Relaxed structures: K2CO3

A uniaxial stress strained K2CO3 along [0001]. Positive strain is tensile. Indices refer to the conventional cell of the ordered crystal (P63/mmc). The atoms and the rest of the lattice relaxed, so that the only stress is the imposed one.

K2CO3 (P63/mmc), relaxed in PBE (VASP):
{"group": "P6_3/mmc", "cell": {"a": 5.787, "c": 7.135}, "sites": [["C", "2d", "1/3", "2/3", 0.75], ["K", "2a", 0, 0, 0], ["K", "2c", "1/3", "2/3", 0.25], ["O", "6h", 0.2031, 0.4063, 0.75]]}

K2CO3 (P63/mmc), -3% uniaxial strain along [0001], relaxed in PBE (VASP):
{"group": "P6_3/mmc", "cell": {"a": 5.826, "c": 6.921}, "sites": [["C", "2d", "1/3", "2/3", 0.75], ["K", "2a", 0, 0, 0], ["K", "2c", "1/3", "2/3", 0.25], ["O", "6h", 0.204, 0.4081, 0.75]]}

K2CO3 (P63/mmc), -1.5% uniaxial strain along [0001], relaxed in PBE (VASP):
{"group": "P6_3/mmc", "cell": {"a": 5.806, "c": 7.028}, "sites": [["C", "2d", "1/3", "2/3", 0.75], ["K", "2a", 0, 0, 0], ["K", "2c", "1/3", "2/3", 0.25], ["O", "6h", 0.2036, 0.4072, 0.75]]}

K2CO3 (P63/mmc), +1.5% uniaxial strain along [0001], relaxed in PBE (VASP):
{"group": "P6_3/mmc", "cell": {"a": 5.769, "c": 7.242}, "sites": [["C", "2d", "1/3", "2/3", 0.75], ["K", "2a", 0, 0, 0], ["K", "2c", "1/3", "2/3", 0.25], ["O", "6h", 0.2027, 0.4054, 0.75]]}

K2CO3 (P63/mmc), +3% uniaxial strain along [0001], relaxed in PBE (VASP):
{"group": "P6_3/mmc", "cell": {"a": 5.752, "c": 7.349}, "sites": [["C", "2d", "1/3", "2/3", 0.75], ["K", "2a", 0, 0, 0], ["K", "2c", "1/3", "2/3", 0.25], ["O", "6h", 0.2023, 0.4046, 0.75]]}

K2CO3 (P63/mmc), +3% uniaxial strain along [0001], relaxed in r2SCAN (VASP):
{"group": "P6_3/mmc", "cell": {"a": 5.712, "c": 7.013}, "sites": [["C", "2d", "1/3", "2/3", 0.75], ["K", "2a", 0, 0, 0], ["K", "2c", "1/3", "2/3", 0.25], ["O", "6h", 0.2023, 0.4046, 0.75]]}

K2CO3 (P63/mmc), +3% uniaxial strain along [0001], other dimensions held, relaxed in PBE (VASP):
{"group": "P6_3/mmc", "cell": {"a": 5.787, "c": 7.349}, "sites": [["C", "2d", "1/3", "2/3", 0.75], ["K", "2a", 0, 0, 0], ["K", "2c", "1/3", "2/3", 0.25], ["O", "6h", 0.203, 0.406, 0.75]]}
